Relaxed structures: HfMoN2

Superlattices of HfMoN2 and HfWN2 were built with (0001) interfaces. Each has n planes of Mo and then n of W, and n was varied. Each stands free: its atoms and lattice relaxed, so the two kinds of layer share one in-plane lattice. The two pure crystals are given unstrained, in the same structure.

Hf2MoWN4 (P-6m2), 2 + 2 superlattice, relaxed in PBE (VASP):
{"group": "P-6m2", "cell": {"a": 2.985, "c": 22.611}, "sites": [["Hf", "1c", "1/3", "2/3", 0], ["Hf", "1d", "1/3", "2/3", 0.5], ["Hf", "2h", "1/3", "2/3", 0.2531], ["Mo", "2g", 0, 0, 0.3763], ["N", "2i", "2/3", "1/3", 0.0687], ["N", "2i", "2/3", "1/3", 0.1838], ["N", "2i", "2/3", "1/3", 0.3177], ["N", "2i", "2/3", "1/3", 0.4348], ["W", "2g", 0, 0, 0.1263]]}

HfWN2 (P-6m2), relaxed in PBE (VASP):
{"group": "P-6m2", "cell": {"a": 2.965, "c": 5.755}, "sites": [["Hf", "1d", "1/3", "2/3", 0.5], ["N", "2i", "2/3", "1/3", 0.2267], ["W", "1a", 0, 0, 0]]}
